Relaxed structures: MnCoPtNi

Biaxial strain was applied to MnCoPtNi in the (001) plane. Positive strain is tensile. Indices refer to the conventional cell of the ordered crystal (Pmmm). On the tetragonal axes of the simpler crystal in which Mn and Co aren't told apart, (001) is of the type {001}. The atoms and the rest of the lattice relaxed, so that the only stress is the imposed one.

MnCoPtNi (Pmmm), spin-polarized, relaxed in optB86b-vdW (VASP):
{"group": "Pmmm", "cell": {"a": 3.611, "b": 3.633, "c": 3.694}, "sites": [["Co", "1f", 0.5, 0.5, 0], ["Mn", "1a", 0, 0, 0], ["Ni", "1d", 0.5, 0, 0.5], ["Pt", "1g", 0, 0.5, 0.5]]}

MnCoPtNi (Pmmm), spin-polarized, relaxed in HSE06 (our DFT code):
{"group": "Pmmm", "cell": {"a": 3.664, "b": 3.802, "c": 3.926}, "sites": [["Co", "1g", 0, 0.5, 0.5], ["Mn", "1a", 0, 0, 0], ["Ni", "1d", 0.5, 0, 0.5], ["Pt", "1f", 0.5, 0.5, 0]]}

MnCoPtNi (Pmmm), -1.5% biaxial strain in the (001) plane, spin-polarized, relaxed in r2SCAN (our DFT code):
{"group": "Pmmm", "cell": {"a": 3.686, "b": 3.709, "c": 3.715}, "sites": [["Co", "1f", 0.5, 0.5, 0], ["Mn", "1a", 0, 0, 0], ["Ni", "1d", 0.5, 0, 0.5], ["Pt", "1g", 0, 0.5, 0.5]]}

MnCoPtNi (Pmmm), -1.5% biaxial strain in the (001) plane, spin-polarized, relaxed in optB86b-vdW (VASP):
{"group": "Pmmm", "cell": {"a": 3.557, "b": 3.579, "c": 3.75}, "sites": [["Co", "1f", 0.5, 0.5, 0], ["Mn", "1a", 0, 0, 0], ["Ni", "1d", 0.5, 0, 0.5], ["Pt", "1g", 0, 0.5, 0.5]]}

MnCoPtNi (Pmmm), -1.5% biaxial strain in the (001) plane, spin-polarized, relaxed in HSE06 (our DFT code):
{"group": "Pmmm", "cell": {"a": 3.734, "b": 3.744, "c": 3.867}, "sites": [["Co", "1g", 0, 0.5, 0.5], ["Mn", "1a", 0, 0, 0], ["Ni", "1d", 0.5, 0, 0.5], ["Pt", "1f", 0.5, 0.5, 0]]}

MnCoPtNi (Pmmm), -0.75% biaxial strain in the (001) plane, spin-polarized, relaxed in r2SCAN (our DFT code):
{"group": "Pmmm", "cell": {"a": 3.686, "b": 3.714, "c": 3.737}, "sites": [["Co", "1g", 0, 0.5, 0.5], ["Mn", "1a", 0, 0, 0], ["Ni", "1f", 0.5, 0.5, 0], ["Pt", "1d", 0.5, 0, 0.5]]}

MnCoPtNi (Pmmm), -0.75% biaxial strain in the (001) plane, spin-polarized, relaxed in PBEsol (our DFT code):
{"group": "Pmmm", "cell": {"a": 3.558, "b": 3.581, "c": 3.698}, "sites": [["Co", "1f", 0.5, 0.5, 0], ["Mn", "1a", 0, 0, 0], ["Ni", "1d", 0.5, 0, 0.5], ["Pt", "1g", 0, 0.5, 0.5]]}

MnCoPtNi (Pmmm), -0.75% biaxial strain in the (001) plane, spin-polarized, relaxed in optB86b-vdW (VASP):
{"group": "Pmmm", "cell": {"a": 3.584, "b": 3.606, "c": 3.721}, "sites": [["Co", "1f", 0.5, 0.5, 0], ["Mn", "1a", 0, 0, 0], ["Ni", "1d", 0.5, 0, 0.5], ["Pt", "1g", 0, 0.5, 0.5]]}

MnCoPtNi (Pmmm), -0.75% biaxial strain in the (001) plane, spin-polarized, relaxed in HSE06 (our DFT code):
{"group": "Pmmm", "cell": {"a": 3.698, "b": 3.773, "c": 3.897}, "sites": [["Co", "1g", 0, 0.5, 0.5], ["Mn", "1a", 0, 0, 0], ["Ni", "1d", 0.5, 0, 0.5], ["Pt", "1f", 0.5, 0.5, 0]]}

MnCoPtNi (Pmmm), +0.75% biaxial strain in the (001) plane, spin-polarized, relaxed in r2SCAN (our DFT code):
{"group": "Pmmm", "cell": {"a": 3.626, "b": 3.77, "c": 3.794}, "sites": [["Co", "1g", 0, 0.5, 0.5], ["Mn", "1a", 0, 0, 0], ["Ni", "1f", 0.5, 0.5, 0], ["Pt", "1d", 0.5, 0, 0.5]]}

MnCoPtNi (Pmmm), +0.75% biaxial strain in the (001) plane, spin-polarized, relaxed in PBEsol (our DFT code):
{"group": "Pmmm", "cell": {"a": 3.612, "b": 3.635, "c": 3.644}, "sites": [["Co", "1f", 0.5, 0.5, 0], ["Mn", "1a", 0, 0, 0], ["Ni", "1d", 0.5, 0, 0.5], ["Pt", "1g", 0, 0.5, 0.5]]}

MnCoPtNi (Pmmm), +0.75% biaxial strain in the (001) plane, spin-polarized, relaxed in optB86b-vdW (VASP):
{"group": "Pmmm", "cell": {"a": 3.638, "b": 3.661, "c": 3.667}, "sites": [["Co", "1f", 0.5, 0.5, 0], ["Mn", "1a", 0, 0, 0], ["Ni", "1d", 0.5, 0, 0.5], ["Pt", "1g", 0, 0.5, 0.5]]}

MnCoPtNi (Pmmm), +0.75% biaxial strain in the (001) plane, spin-polarized, relaxed in HSE06 (our DFT code):
{"group": "Pmmm", "cell": {"a": 3.631, "b": 3.83, "c": 3.956}, "sites": [["Co", "1g", 0, 0.5, 0.5], ["Mn", "1a", 0, 0, 0], ["Ni", "1d", 0.5, 0, 0.5], ["Pt", "1f", 0.5, 0.5, 0]]}

MnCoPtNi (Pmmm), +1.5% biaxial strain in the (001) plane, spin-polarized, relaxed in r2SCAN (our DFT code):
{"group": "Pmmm", "cell": {"a": 3.595, "b": 3.798, "c": 3.822}, "sites": [["Co", "1g", 0, 0.5, 0.5], ["Mn", "1a", 0, 0, 0], ["Ni", "1f", 0.5, 0.5, 0], ["Pt", "1d", 0.5, 0, 0.5]]}

MnCoPtNi (Pmmm), +1.5% biaxial strain in the (001) plane, spin-polarized, relaxed in PBEsol (our DFT code):
{"group": "Pmmm", "cell": {"a": 3.618, "b": 3.638, "c": 3.662}, "sites": [["Co", "1g", 0, 0.5, 0.5], ["Mn", "1a", 0, 0, 0], ["Ni", "1f", 0.5, 0.5, 0], ["Pt", "1d", 0.5, 0, 0.5]]}

MnCoPtNi (Pmmm), +1.5% biaxial strain in the (001) plane, spin-polarized, relaxed in optB86b-vdW (VASP):
{"group": "Pmmm", "cell": {"a": 3.642, "b": 3.665, "c": 3.688}, "sites": [["Co", "1g", 0, 0.5, 0.5], ["Mn", "1a", 0, 0, 0], ["Ni", "1f", 0.5, 0.5, 0], ["Pt", "1d", 0.5, 0, 0.5]]}

MnCoPtNi (Pmmm), +1.5% biaxial strain in the (001) plane, spin-polarized, relaxed in HSE06 (our DFT code):
{"group": "Pmmm", "cell": {"a": 3.597, "b": 3.858, "c": 3.985}, "sites": [["Co", "1g", 0, 0.5, 0.5], ["Mn", "1a", 0, 0, 0], ["Ni", "1d", 0.5, 0, 0.5], ["Pt", "1f", 0.5, 0.5, 0]]}

MnCoPtNi (Pmmm), +1.5% biaxial strain in the (001) plane, other dimensions held, spin-polarized, relaxed in r2SCAN (our DFT code):
{"group": "Pmmm", "cell": {"a": 3.656, "b": 3.798, "c": 3.822}, "sites": [["Co", "1g", 0, 0.5, 0.5], ["Mn", "1a", 0, 0, 0], ["Ni", "1f", 0.5, 0.5, 0], ["Pt", "1d", 0.5, 0, 0.5]]}

MnCoPtNi (Pmmm), +1.5% biaxial strain in the (001) plane, other dimensions held, spin-polarized, relaxed in PBEsol (our DFT code):
{"group": "Pmmm", "cell": {"a": 3.638, "b": 3.662, "c": 3.671}, "sites": [["Co", "1f", 0.5, 0.5, 0], ["Mn", "1a", 0, 0, 0], ["Ni", "1d", 0.5, 0, 0.5], ["Pt", "1g", 0, 0.5, 0.5]]}

MnCoPtNi (Pmmm), +1.5% biaxial strain in the (001) plane, other dimensions held, spin-polarized, relaxed in optB86b-vdW (VASP):
{"group": "Pmmm", "cell": {"a": 3.665, "b": 3.688, "c": 3.694}, "sites": [["Co", "1f", 0.5, 0.5, 0], ["Mn", "1a", 0, 0, 0], ["Ni", "1d", 0.5, 0, 0.5], ["Pt", "1g", 0, 0.5, 0.5]]}

MnCoPtNi (Pmmm), +1.5% biaxial strain in the (001) plane, other dimensions held, spin-polarized, relaxed in HSE06 (our DFT code):
{"group": "Pmmm", "cell": {"a": 3.665, "b": 3.858, "c": 3.985}, "sites": [["Co", "1g", 0, 0.5, 0.5], ["Mn", "1a", 0, 0, 0], ["Ni", "1d", 0.5, 0, 0.5], ["Pt", "1f", 0.5, 0.5, 0]]}
